Relaxed structures: In2O3

One point defect at a time was put into In2O3: O vacancy; In vacancy (site 1 of 2). The perfect cell has 40 atoms. Its lattice was held, and the atoms relaxed.

A neutral O vacancy in In2O3 (Ia-3), 40-atom cell, relaxed in r2SCAN (VASP):
39
Lattice="-5.0893 5.0893 5.0893 5.0893 -5.0893 5.0893 5.0893 5.0893 -5.0893" pbc="T T T"
In 2.56 2.569 -2.553
In 4.866 5.158 -2.497
In 2.543 7.625 -2.542
O 1.57 1.203 -1.154
O 6.213 1.546 -1.195
O 3.985 3.534 -1.201
O 3.557 6.311 -1.095
In 7.644 0.329 0.017
In 2.553 4.746 -0.004
In 5.086 2.54 0.336
In -0.012 7.643 0.345
O 3.509 1.195 1.106
O 1.569 6.291 1.108
O -1.12 1.583 1.202
O 1.101 3.528 1.19
O 1.231 -1.118 1.577
O 6.283 1.115 1.579
O 3.869 3.95 1.585
O -1.204 6.208 1.568
In 4.739 0.002 2.547
In 2.5 2.519 2.517
In 0.34 5.092 2.541
In 2.545 7.617 2.545
O 6.291 -1.116 3.512
O -1.215 3.99 3.513
O 3.887 6.196 3.513
O 3.906 1.565 3.89
O 6.194 3.506 3.89
O 3.512 -1.207 3.97
O 1.563 3.846 3.979
In 5.088 -2.551 4.737
In -0.028 2.585 4.768
In 2.554 0.319 5.11
In -2.557 4.753 5.076
O 1.565 -1.21 6.221
O 1.13 1.559 6.224
O 3.555 3.916 6.234
O -1.117 3.525 6.304
In 0.331 -0.012 7.625

A neutral O vacancy in In2O3 (Ia-3), 40-atom cell, relaxed in PBEsol (VASP):
39
Lattice="-5.086 5.086 5.086 5.086 -5.086 5.086 5.086 5.086 -5.086" pbc="T T T"
In 2.552 2.562 -2.551
In 4.824 5.129 -2.517
In 2.543 7.62 -2.537
O 1.565 1.202 -1.156
O 6.21 1.543 -1.195
O 3.975 3.525 -1.202
O 3.578 6.299 -1.101
In 7.636 0.332 0.014
In 2.551 4.744 -0.006
In 5.086 2.539 0.336
In -0.01 7.636 0.346
O 3.508 1.198 1.109
O 1.569 6.291 1.106
O -1.12 1.579 1.202
O 1.103 3.526 1.191
O 1.229 -1.107 1.588
O 6.281 1.116 1.579
O 3.871 3.952 1.576
O -1.199 6.205 1.568
In 4.734 0.004 2.546
In 2.515 2.534 2.512
In 0.342 5.087 2.54
In 2.544 7.613 2.546
O 6.286 -1.115 3.511
O -1.216 3.987 3.514
O 3.884 6.192 3.513
O 3.896 1.564 3.889
O 6.193 3.505 3.892
O 3.511 -1.206 3.967
O 1.561 3.84 3.974
In 5.086 -2.55 4.733
In -0.03 2.591 4.769
In 2.564 0.315 5.118
In -2.557 4.753 5.076
O 1.564 -1.211 6.221
O 1.133 1.552 6.212
O 3.549 3.909 6.228
O -1.122 3.527 6.301
In 0.334 -0.011 7.621

A neutral In vacancy (site 1 of 2) in In2O3 (Ia-3), 40-atom cell, spin-polarized, relaxed in r2SCAN (VASP):
{"group": "R-3", "cell": {"a": 14.395, "c": 8.815}, "sites": [["In", "9d", 0, 0.5, 0.5], ["In", "18f", 0.0107, 0.2381, 0.5231], ["In", "18f", 0.0723, 0.8947, 0.1429], ["O", "18f", 0.0007, 0.2732, 0.7658], ["O", "18f", 0.0083, 0.5268, 0.2582], ["O", "18f", 0.064, 0.9008, 0.8909], ["O", "18f", 0.0802, 0.1696, 0.3792]]}
